Relaxed structures: Si2CO6

Biaxial strain was applied to Si2CO6 in the (001) plane. Positive strain is tensile. Indices refer to the conventional cell of the ordered crystal (C2). The atoms and the rest of the lattice relaxed, so that the only stress is the imposed one.

Si2CO6 (C2), relaxed in PBEsol (VASP):
{"group": "C2", "cell": {"a": 7.57, "b": 4.842, "c": 5.092, "beta": 91.17}, "sites": [["C", "2a", 0, 0.4787, 0], ["O", "4c", 0.0383, 0.6441, 0.7855], ["O", "4c", 0.1438, 0.3112, 0.0609], ["O", "4c", 0.1859, 0.0433, 0.5208], ["Si", "4c", 0.2281, 0.7621, 0.6796]]}

Si2CO6 (C2), relaxed in r2SCAN+D3(BJ) (VASP):
{"group": "C2", "cell": {"a": 7.522, "b": 4.803, "c": 5.065, "beta": 91.01}, "sites": [["C", "2a", 0, 0.4765, 0], ["O", "4c", 0.0379, 0.6432, 0.7846], ["O", "4c", 0.1444, 0.308, 0.0606], ["O", "4c", 0.1864, 0.047, 0.5237], ["Si", "4c", 0.2276, 0.7636, 0.6795]]}

Si2CO6 (C2), +0.5% biaxial strain in the (001) plane, relaxed in PBEsol (VASP):
{"group": "C2", "cell": {"a": 7.607, "b": 4.866, "c": 5.078, "beta": 91.24}, "sites": [["C", "2a", 0, 0.48, 0], ["O", "4c", 0.0391, 0.6449, 0.7857], ["O", "4c", 0.1431, 0.3131, 0.0619], ["O", "4c", 0.1866, 0.0407, 0.5189], ["Si", "4c", 0.2283, 0.7613, 0.6794]]}

Si2CO6 (C2), +0.5% biaxial strain in the (001) plane, relaxed in r2SCAN+D3(BJ) (VASP):
{"group": "C2", "cell": {"a": 7.56, "b": 4.826, "c": 5.051, "beta": 91.09}, "sites": [["C", "2a", 0, 0.4777, 0], ["O", "4c", 0.0388, 0.6439, 0.7847], ["O", "4c", 0.1437, 0.3098, 0.0615], ["O", "4c", 0.1871, 0.0447, 0.5222], ["Si", "4c", 0.2278, 0.7628, 0.6793]]}

Si2CO6 (C2), +1% biaxial strain in the (001) plane, relaxed in PBEsol (VASP):
{"group": "C2", "cell": {"a": 7.645, "b": 4.891, "c": 5.064, "beta": 91.32}, "sites": [["C", "2a", 0, 0.4813, 0], ["O", "4c", 0.04, 0.6458, 0.7859], ["O", "4c", 0.1423, 0.3149, 0.0629], ["O", "4c", 0.1872, 0.038, 0.5171], ["Si", "4c", 0.2285, 0.7606, 0.6793]]}

Si2CO6 (C2), +1% biaxial strain in the (001) plane, relaxed in r2SCAN+D3(BJ) (VASP):
{"group": "C2", "cell": {"a": 7.597, "b": 4.85, "c": 5.037, "beta": 91.17}, "sites": [["C", "2a", 0, 0.4791, 0], ["O", "4c", 0.0396, 0.6448, 0.7848], ["O", "4c", 0.1429, 0.3116, 0.0624], ["O", "4c", 0.1877, 0.042, 0.5203], ["Si", "4c", 0.228, 0.762, 0.6791]]}

Si2CO6 (C2), +1.5% biaxial strain in the (001) plane, relaxed in PBEsol (VASP):
{"group": "C2", "cell": {"a": 7.683, "b": 4.915, "c": 5.049, "beta": 91.37}, "sites": [["C", "2a", 0, 0.4826, 0], ["O", "4c", 0.0409, 0.6466, 0.786], ["O", "4c", 0.1414, 0.3166, 0.0641], ["O", "4c", 0.1879, 0.0356, 0.5154], ["Si", "4c", 0.2288, 0.7599, 0.6791]]}

Si2CO6 (C2), +1.5% biaxial strain in the (001) plane, relaxed in r2SCAN+D3(BJ) (VASP):
{"group": "C2", "cell": {"a": 7.635, "b": 4.874, "c": 5.023, "beta": 91.24}, "sites": [["C", "2a", 0, 0.4804, 0], ["O", "4c", 0.0404, 0.6456, 0.785], ["O", "4c", 0.1422, 0.3134, 0.0634], ["O", "4c", 0.1884, 0.0395, 0.5186], ["Si", "4c", 0.2282, 0.7613, 0.679]]}

Si2CO6 (C2), +1.5% biaxial strain in the (001) plane, other dimensions held, relaxed in PBEsol (VASP):
{"group": "C2", "cell": {"a": 7.683, "b": 4.915, "c": 5.092, "beta": 91.18}, "sites": [["C", "2a", 0, 0.4828, 0], ["O", "4c", 0.0423, 0.6467, 0.7881], ["O", "4c", 0.1407, 0.3165, 0.0664], ["O", "4c", 0.1885, 0.0353, 0.5157], ["Si", "4c", 0.2297, 0.7601, 0.6791]]}

Si2CO6 (C2), +1.5% biaxial strain in the (001) plane, other dimensions held, relaxed in r2SCAN+D3(BJ) (VASP):
{"group": "C2", "cell": {"a": 7.635, "b": 4.874, "c": 5.065, "beta": 91.03}, "sites": [["C", "2a", 0, 0.4804, 0], ["O", "4c", 0.0419, 0.6454, 0.7869], ["O", "4c", 0.1415, 0.3132, 0.0657], ["O", "4c", 0.189, 0.0396, 0.5193], ["Si", "4c", 0.2291, 0.7616, 0.679]]}
